Relaxed structures: MoP

In MoP, a fraction x of the P atoms was replaced by As. Every composition used one cell of 12 atoms with 6 of these sites, and the atoms and the lattice relaxed.

MoP (P-6m2), relaxed in rev-vdW-DF2 (VASP):
{"group": "P-6m2", "cell": {"a": 3.232, "c": 3.194}, "sites": [["Mo", "1a", 0, 0, 0], ["P", "1d", "1/3", "2/3", 0.5]]}

MoP (P-6m2), relaxed in SCAN+rVV10 (VASP):
{"group": "P-6m2", "cell": {"a": 3.22, "c": 3.177}, "sites": [["Mo", "1a", 0, 0, 0], ["P", "1d", "1/3", "2/3", 0.5]]}

Mo3AsP2 (P-62c), relaxed in PBEsol (our DFT code):
{"group": "P-62c", "cell": {"a": 5.624, "c": 6.438}, "sites": [["As", "2c", "1/3", "2/3", 0.25], ["Mo", "6g", 0, 0.6745, 0], ["P", "2b", 0, 0, 0.25], ["P", "2d", "1/3", "2/3", 0.75]]}

Mo3AsP2 (P-62c), relaxed in rev-vdW-DF2 (VASP):
{"group": "P-62c", "cell": {"a": 5.669, "c": 6.486}, "sites": [["As", "2c", "1/3", "2/3", 0.25], ["Mo", "6g", 0, 0.6749, 0], ["P", "2b", 0, 0, 0.25], ["P", "2d", "1/3", "2/3", 0.75]]}

Mo3AsP2 (P-62c), relaxed in SCAN+rVV10 (VASP):
{"group": "P-62c", "cell": {"a": 5.637, "c": 6.436}, "sites": [["As", "2c", "1/3", "2/3", 0.25], ["Mo", "6g", 0, 0.6741, 0], ["P", "2b", 0, 0, 0.25], ["P", "2d", "1/3", "2/3", 0.75]]}

Mo3As2P (P-62c), relaxed in PBEsol (our DFT code):
{"group": "P-62c", "cell": {"a": 5.686, "c": 6.537}, "sites": [["As", "2b", 0, 0, 0.25], ["As", "2c", "1/3", "2/3", 0.25], ["Mo", "6g", 0, 0.6585, 0], ["P", "2d", "1/3", "2/3", 0.75]]}

Mo3As2P (P-62c), relaxed in rev-vdW-DF2 (VASP):
{"group": "P-62c", "cell": {"a": 5.734, "c": 6.59}, "sites": [["As", "2b", 0, 0, 0.25], ["As", "2c", "1/3", "2/3", 0.25], ["Mo", "6g", 0, 0.6582, 0], ["P", "2d", "1/3", "2/3", 0.75]]}

Mo3As2P (P-62c), relaxed in r2SCAN+rVV10 (VASP):
{"group": "P-62c", "cell": {"a": 5.728, "c": 6.551}, "sites": [["As", "2b", 0, 0, 0.25], ["As", "2c", "1/3", "2/3", 0.25], ["Mo", "6g", 0, 0.6585, 0], ["P", "2d", "1/3", "2/3", 0.75]]}

Mo3As2P (P-62c), relaxed in SCAN+rVV10 (VASP):
{"group": "P-62c", "cell": {"a": 5.693, "c": 6.524}, "sites": [["As", "2b", 0, 0, 0.25], ["As", "2c", "1/3", "2/3", 0.25], ["Mo", "6g", 0, 0.6594, 0], ["P", "2d", "1/3", "2/3", 0.75]]}

Mo3As2P (P-62c), relaxed in HSE06 (our DFT code):
{"group": "P-62c", "cell": {"a": 5.678, "c": 6.533}, "sites": [["As", "2b", 0, 0, 0.25], ["As", "2c", "1/3", "2/3", 0.25], ["Mo", "6g", 0, 0.6585, 0], ["P", "2d", "1/3", "2/3", 0.75]]}

Mo3As2P (P-62c), relaxed in HISS (our DFT code):
{"group": "P-62c", "cell": {"a": 5.649, "c": 6.512}, "sites": [["As", "2b", 0, 0, 0.25], ["As", "2c", "1/3", "2/3", 0.25], ["Mo", "6g", 0, 0.6588, 0], ["P", "2d", "1/3", "2/3", 0.75]]}

Mo3As2P (P-62c), relaxed in LDA (CP2K):
{"group": "P-62c", "cell": {"a": 5.657, "c": 6.502}, "sites": [["As", "2b", 0, 0, 0.25], ["As", "2c", "1/3", "2/3", 0.25], ["Mo", "6g", 0, 0.6586, 0], ["P", "2d", "1/3", "2/3", 0.75]]}

Mo6As5P (P-62m), relaxed in PBEsol (our DFT code):
{"group": "P-62m", "cell": {"a": 5.711, "c": 6.593}, "sites": [["As", "1b", 0, 0, 0.5], ["As", "2c", "1/3", "2/3", 0], ["As", "2d", "1/3", "2/3", 0.5], ["Mo", "6i", 0, 0.6747, 0.2457], ["P", "1a", 0, 0, 0]]}

Mo6As5P (P-62m), relaxed in rev-vdW-DF2 (VASP):
{"group": "P-62m", "cell": {"a": 5.761, "c": 6.648}, "sites": [["As", "1b", 0, 0, 0.5], ["As", "2c", "1/3", "2/3", 0], ["As", "2d", "1/3", "2/3", 0.5], ["Mo", "6i", 0, 0.675, 0.2455], ["P", "1a", 0, 0, 0]]}

Mo6As5P (P-62m), relaxed in SCAN+rVV10 (VASP):
{"group": "P-62m", "cell": {"a": 5.713, "c": 6.587}, "sites": [["As", "1b", 0, 0, 0.5], ["As", "2c", "1/3", "2/3", 0], ["As", "2d", "1/3", "2/3", 0.5], ["Mo", "6i", 0, 0.6737, 0.2459], ["P", "1a", 0, 0, 0]]}

MoAs (P-6m2), relaxed in rev-vdW-DF2 (VASP):
{"group": "P-6m2", "cell": {"a": 3.345, "c": 3.347}, "sites": [["As", "1d", "1/3", "2/3", 0.5], ["Mo", "1a", 0, 0, 0]]}

MoAs (P-6m2), relaxed in r2SCAN+rVV10 (VASP):
{"group": "P-6m2", "cell": {"a": 3.341, "c": 3.325}, "sites": [["As", "1d", "1/3", "2/3", 0.5], ["Mo", "1a", 0, 0, 0]]}

MoAs (P-6m2), relaxed in SCAN+rVV10 (VASP):
{"group": "P-6m2", "cell": {"a": 3.32, "c": 3.308}, "sites": [["As", "1d", "1/3", "2/3", 0.5], ["Mo", "1a", 0, 0, 0]]}

MoAs (P-6m2), relaxed in HISS (our DFT code):
{"group": "P-6m2", "cell": {"a": 3.295, "c": 3.304}, "sites": [["As", "1d", "1/3", "2/3", 0.5], ["Mo", "1a", 0, 0, 0]]}
